Relaxed structures: MnAu

Biaxial strain was applied to MnAu in the (100) plane. Positive strain is tensile. Indices refer to the conventional cell of the ordered crystal (C2/m). On the cubic axes of the simpler crystal in which Mn and Au aren't told apart, (100) is of the type {111}. The atoms and the rest of the lattice relaxed, so that the only stress is the imposed one.

MnAu (C2/m), spin-polarized, relaxed in PBEsol (GPAW):
{"group": "C2/m", "cell": {"a": 4.837, "b": 2.933, "c": 4.687, "beta": 110.11}, "sites": [["Au", "2d", 0, 0.5, 0.5], ["Mn", "2a", 0, 0, 0]]}

MnAu (C2/m), -1.5% biaxial strain in the (100) plane, other dimensions held, spin-polarized, relaxed in PBEsol (GPAW):
{"group": "C2/m", "cell": {"a": 4.828, "b": 2.889, "c": 4.616, "beta": 109.83}, "sites": [["Au", "2d", 0, 0.5, 0.5], ["Mn", "2a", 0, 0, 0]]}
